Relaxed structures: SrYPb6

One point defect at a time was put into SrYPb6: Sr vacancy; Sr-on-Y antisite; Sr-on-Pb antisite. The perfect cell has 32 atoms. Its lattice was held, and the atoms relaxed.

A neutral Sr vacancy in SrYPb6 (Fm-3m), 32-atom cell, relaxed in r2SCAN (VASP):
{"group": "Pm-3m", "cell": {"a": 9.855}, "sites": [["Pb", "12i", 0, 0.2394, 0.2394], ["Pb", "12j", 0.2501, 0.2501, 0.5], ["Sr", "3c", 0, 0.5, 0.5], ["Y", "1b", 0.5, 0.5, 0.5], ["Y", "3d", 0, 0, 0.5]]}

A neutral Sr vacancy in SrYPb6 (Fm-3m), 32-atom cell, relaxed in PBEsol (VASP):
{"group": "Pm-3m", "cell": {"a": 9.736}, "sites": [["Pb", "12i", 0, 0.2408, 0.2408], ["Pb", "12j", 0.2494, 0.2494, 0.5], ["Sr", "3c", 0, 0.5, 0.5], ["Y", "1b", 0.5, 0.5, 0.5], ["Y", "3d", 0, 0, 0.5]]}

A neutral Sr-on-Y antisite in SrYPb6 (Fm-3m), 32-atom cell, relaxed in r2SCAN (VASP):
{"group": "Pm-3m", "cell": {"a": 9.855}, "sites": [["Pb", "12i", 0, 0.2511, 0.2511], ["Pb", "12j", 0.2444, 0.2444, 0.5], ["Sr", "1a", 0, 0, 0], ["Sr", "1b", 0.5, 0.5, 0.5], ["Sr", "3c", 0, 0.5, 0.5], ["Y", "3d", 0, 0, 0.5]]}

A neutral Sr-on-Y antisite in SrYPb6 (Fm-3m), 32-atom cell, relaxed in PBEsol (VASP):
{"group": "Pm-3m", "cell": {"a": 9.736}, "sites": [["Pb", "12i", 0, 0.2507, 0.2507], ["Pb", "12j", 0.2454, 0.2454, 0.5], ["Sr", "1a", 0, 0, 0], ["Sr", "1b", 0.5, 0.5, 0.5], ["Sr", "3c", 0, 0.5, 0.5], ["Y", "3d", 0, 0, 0.5]]}

A neutral Sr-on-Pb antisite in SrYPb6 (Fm-3m), 32-atom cell, relaxed in r2SCAN (VASP):
{"group": "Cmmm", "cell": {"a": 13.937, "b": 13.937, "c": 9.855}, "sites": [["Pb", "2a", 0, 0, 0], ["Pb", "2c", 0, 0.5, 0.5], ["Pb", "2d", 0, 0, 0.5], ["Pb", "4e", 0.25, 0.25, 0], ["Pb", "4f", 0.25, 0.25, 0.5], ["Pb", "16r", 0.1244, 0.375, 0.2491], ["Pb", "16r", 0.1257, 0.1261, 0.2533], ["Sr", "2b", 0, 0.5, 0], ["Sr", "4h", 0.2494, 0.5, 0.5], ["Sr", "4i", 0, 0.2391, 0], ["Y", "4g", 0.2278, 0, 0], ["Y", "4j", 0, 0.2435, 0.5]]}

A neutral Sr-on-Pb antisite in SrYPb6 (Fm-3m), 32-atom cell, relaxed in PBEsol (VASP):
{"group": "Cmmm", "cell": {"a": 13.769, "b": 13.769, "c": 9.736}, "sites": [["Pb", "2a", 0, 0, 0], ["Pb", "2c", 0, 0.5, 0.5], ["Pb", "2d", 0, 0, 0.5], ["Pb", "4e", 0.25, 0.25, 0], ["Pb", "4f", 0.25, 0.25, 0.5], ["Pb", "16r", 0.1249, 0.3749, 0.249], ["Pb", "16r", 0.1254, 0.126, 0.2533], ["Sr", "2b", 0, 0.5, 0], ["Sr", "4h", 0.2496, 0.5, 0.5], ["Sr", "4i", 0, 0.2398, 0], ["Y", "4g", 0.2298, 0, 0], ["Y", "4j", 0, 0.2455, 0.5]]}
